Crystal record: Sc2InAl3N6 (Pm)

This crystal was derived from Sc2InGa3N6 (Pm; itself made from ScN by substitution) by replacing Ga by Al.

HSE06: hybrid DFT (our DFT code), gave the structure
G0W0@HSE06: many-body GW (VASP), at the HSE06 geometry
r2SCAN: meta-GGA DFT (our DFT code), relaxed for itself

Computing times, on virtual CPUs of a shared Intel Xeon server
Method | k-points | One run
HSE06 (our DFT code) | 3×5×2 | 2 min on 1 CPU
r2SCAN (our DFT code) | 5×9×4 | 3.5 min on 1 CPU
r2SCAN+D3(BJ)-ATM (our DFT code) | 5×9×4 | 94 s on 1 CPU
DD-RSH-CAM (VASP) | 3×5×2 | not given
G0W0@HSE06 (VASP) | 2×4×2 | not given
evGW0@r2SCAN (VASP) | 2×4×2 | not given
G0W0+BSE (VASP) | 5×9×4 | not given
One run is the wall time to compute the 12-atom cell from scratch, at fixed geometry with those k-points, plus any analysis of its bands, orbitals and charges, which differs between methods. One run of DD-RSH-CAM (VASP) leaves out the run for its permittivity. Semilocal runs correct the energies, forces and stresses of HSE06 (our DFT code) for a coarse k-mesh, and a single run's time leaves them out. The time of a method with +BSE in its name includes its semilocal bands and screening, but not the run whose gap it borrows.

The G0W0@HSE06 gap is rough, as its basis and k-mesh aren't fully converged. The HSE06 k-mesh is coarse, which can put its gap about 0.05 eV off.

Property | HSE06 | G0W0@HSE06 | r2SCAN
Band gap (eV) | 2.65 | 3.03 | 1.86
Formation energy (eV/atom) | −1.199 | n/a | −1.313
Volume per atom (Å³) | 9.96 | n/a | 10.04
Harmonic-mean electron mass (m_e) | n/a | n/a | 0.463
Harmonic-mean hole mass (m_e) | n/a | n/a | 0.55

In HSE06 the gap is direct. The self-consistent evGW0@r2SCAN in the program VASP gives a band gap of 3.00 eV. Excitons were added by the Bethe-Salpeter equation (G0W0+BSE, in VASP), on r2SCAN bands moved rigidly to the gap of G0W0@HSE06. The equation's k-mesh and limited bands can put its refractive index 5% off, or 10% near the absorption edge. Too narrow a borrowed gap puts the excitons too low by as much, and an index too high. In G0W0+BSE, the mean refractive index at 589 nm is 2.65.

At 0 K, HSE06 finds no imaginary vibration at the zone centre.

The crystal is monoclinic (Pm). Its primitive cell in POSCAR format:
Sc2InAl3N6
1.0
5.2631 0 0.0047
0 3.0397 0
0.0066 0 7.4745
N Sc Al In
6 2 3 1
Direct
0.6705 0 0.8531
0.1641 0.5 0.8598
0.9855 0 0.4919
0.8212 0.5 0.1605
0.5168 0.5 0.4804
0.3455 0 0.157
0.1669 0.5 0.3217
0.8303 0.5 0.6708
0.9954 0 0.0021
0.503 0.5 0.0078
0.6673 0 0.326
0.3335 0 0.6688

Sc has 6 N at 2.17 to 2.26 Å; Al has 6 N at 2.03 to 2.18 Å; In has 6 N at 2.25 to 2.28 Å.